Relaxed structures: RuRh2Co

Films of RuRh2Co with (11-20) faces were cut to different thicknesses. Each has the bulk's composition, and bare surfaces. The in-plane lattice was held at the bulk's, and all atoms relaxed.

RuRh2Co (R-3m), spin-polarized, relaxed in PBEsol:
{"group": "R-3m", "cell": {"a": 2.639, "c": 25.544}, "sites": [["Co", "3b", 0, 0, 0.5], ["Rh", "6c", 0, 0, 0.2479], ["Ru", "3a", 0, 0, 0]]}

RuRh2Co (R-3m), spin-polarized, relaxed in r2SCAN:
{"group": "R-3m", "cell": {"a": 2.656, "c": 25.744}, "sites": [["Co", "3b", 0, 0, 0.5], ["Rh", "6c", 0, 0, 0.2481], ["Ru", "3a", 0, 0, 0]]}

The (11-20) surface of RuRh2Co (R-3m), 4.0 Å film, spin-polarized, relaxed in PBEsol:
12
Lattice="8.6499 0.0002 0 -0.805 4.4989 0 0 0 15.6389" pbc="T T F"
Rh 1.993 1.114 6.582
Ru -0.403 2.249 6.612
Rh 5.852 3.385 6.582
Co 4.325 0 6.712
Ru 0 0 7.819
Rh 6.251 1.154 7.819
Co 3.922 2.25 7.819
Rh 1.593 3.345 7.819
Co 4.325 0 8.927
Ru -0.403 2.249 9.027
Rh 1.993 1.114 9.057
Rh 5.852 3.385 9.057

The (11-20) surface of RuRh2Co (R-3m), 4.0 Å film, spin-polarized, relaxed in r2SCAN (doubtful):
12
Lattice="8.7177 0.002 0 -0.8104 4.5288 0 0 0 15.6389" pbc="T T F"
Rh 2.016 1.125 6.545
Rh 5.891 3.405 6.545
Ru -0.405 2.264 6.627
Co 4.359 0.001 6.697
Ru 0 0 7.819
Rh 6.283 1.158 7.819
Co 3.954 2.265 7.819
Rh 1.625 3.372 7.819
Co 4.359 0.001 8.942
Ru -0.405 2.264 9.012
Rh 2.016 1.125 9.094
Rh 5.891 3.405 9.094

The (11-20) surface of RuRh2Co (R-3m), 5.3 Å film, spin-polarized, relaxed in PBEsol:
16
Lattice="8.6499 0.0002 0 -0.805 4.4989 0 0 0 16.9583" pbc="T T F"
Rh 1.988 1.13 6.57
Rh 5.857 3.369 6.57
Ru -0.403 2.249 6.667
Co 4.325 0 6.807
Ru 0 0 7.731
Rh 6.251 1.131 7.76
Co 3.922 2.25 7.791
Rh 1.594 3.368 7.76
Co 4.325 0 9.167
Rh 1.997 1.118 9.199
Ru -0.403 2.249 9.227
Rh 5.848 3.381 9.199
Co 3.922 2.25 10.152
Ru 0 0 10.292
Rh 6.259 1.12 10.388
Rh 1.585 3.379 10.388

The (11-20) surface of RuRh2Co (R-3m), 5.3 Å film, spin-polarized, relaxed in r2SCAN (doubtful):
16
Lattice="8.7177 0.002 0 -0.8104 4.5288 0 0 0 16.9583" pbc="T T F"
Rh 2.009 1.129 6.55
Rh 5.899 3.402 6.55
Ru -0.405 2.264 6.677
Co 4.359 0.001 6.791
Ru 0 0 7.722
Rh 6.282 1.15 7.751
Co 3.954 2.265 7.774
Rh 1.626 3.381 7.751
Co 4.359 0.001 9.185
Rh 2.031 1.117 9.208
Ru -0.405 2.264 9.236
Rh 5.876 3.414 9.208
Co 3.954 2.265 10.167
Ru 0 0 10.281
Rh 6.304 1.138 10.409
Rh 1.603 3.393 10.409

The (11-20) surface of RuRh2Co (R-3m), 6.6 Å film, spin-polarized, relaxed in PBEsol:
20
Lattice="8.6499 0.0002 0 -0.805 4.4989 0 0 0 18.2777" pbc="T T F"
Rh 2.019 1.131 6.584
Ru -0.403 2.249 6.631
Rh 5.826 3.368 6.584
Co 4.325 0 6.801
Ru 0 0 7.749
Rh 6.252 1.141 7.762
Rh 1.593 3.358 7.762
Co 3.922 2.25 7.861
Co 4.325 0 9.139
Rh 1.999 1.114 9.139
Ru -0.403 2.249 9.139
Rh 5.846 3.386 9.139
Co 3.922 2.25 10.417
Ru 0 0 10.528
Rh 6.252 1.141 10.516
Rh 1.593 3.358 10.516
Co 4.325 0 11.476
Ru -0.403 2.249 11.647
Rh 2.019 1.131 11.694
Rh 5.826 3.368 11.694

The (11-20) surface of RuRh2Co (R-3m), 6.6 Å film, spin-polarized, relaxed in r2SCAN (doubtful):
20
Lattice="8.7177 0.002 0 -0.8104 4.5288 0 0 0 18.2777" pbc="T T F"
Rh 2.029 1.129 6.57
Ru -0.405 2.264 6.63
Rh 5.878 3.401 6.57
Co 4.359 0.001 6.774
Ru 0 0 7.741
Rh 6.286 1.145 7.756
Rh 1.621 3.386 7.756
Co 3.954 2.265 7.854
Co 4.359 0.001 9.139
Rh 2.002 1.115 9.139
Ru -0.405 2.264 9.139
Rh 5.905 3.415 9.139
Co 3.954 2.265 10.423
Ru 0 0 10.537
Rh 6.286 1.145 10.522
Rh 1.621 3.386 10.522
Co 4.359 0.001 11.504
Ru -0.405 2.264 11.648
Rh 2.029 1.129 11.707
Rh 5.878 3.401 11.707

The (11-20) surface of RuRh2Co (R-3m), 7.9 Å film, spin-polarized, relaxed in PBEsol:
24
Lattice="8.6499 0.0002 0 -0.805 4.4989 0 0 0 19.5971" pbc="T T F"
Rh 2.012 1.132 6.569
Rh 5.832 3.368 6.569
Ru -0.403 2.249 6.652
Co 4.325 0 6.843
Ru 0 0 7.745
Rh 6.248 1.135 7.808
Rh 1.597 3.364 7.808
Co 3.922 2.25 7.855
Rh 2.004 1.114 9.109
Rh 5.841 3.386 9.109
Co 4.325 0 9.197
Ru -0.403 2.249 9.171
Ru 0 0 10.426
Co 3.922 2.25 10.4
Rh 6.244 1.136 10.488
Rh 1.601 3.363 10.488
Co 4.325 0 11.742
Rh 1.999 1.115 11.789
Rh 5.846 3.384 11.789
Ru -0.403 2.249 11.852
Co 3.922 2.25 12.754
Ru 0 0 12.945
Rh 6.235 1.118 13.028
Rh 1.61 3.381 13.028

The (11-20) surface of RuRh2Co (R-3m), 7.9 Å film, spin-polarized, relaxed in r2SCAN (doubtful):
24
Lattice="8.7177 0.002 0 -0.8104 4.5288 0 0 0 19.5971" pbc="T T F"
Rh 2.021 1.124 6.547
Rh 5.886 3.407 6.547
Ru -0.405 2.264 6.626
Co 4.359 0.001 6.833
Ru 0 0 7.745
Rh 6.296 1.15 7.795
Co 3.954 2.265 7.837
Rh 1.612 3.381 7.795
Rh 2.02 1.112 9.096
Rh 5.887 3.419 9.096
Co 4.359 0.001 9.193
Ru -0.405 2.264 9.155
Ru 0 0 10.443
Co 3.954 2.265 10.404
Rh 6.292 1.154 10.501
Rh 1.615 3.377 10.501
Co 4.359 0.001 11.76
Rh 2.017 1.116 11.803
Rh 5.891 3.414 11.803
Ru -0.405 2.264 11.852
Co 3.954 2.265 12.764
Ru 0 0 12.971
Rh 6.291 1.142 13.05
Rh 1.616 3.388 13.05
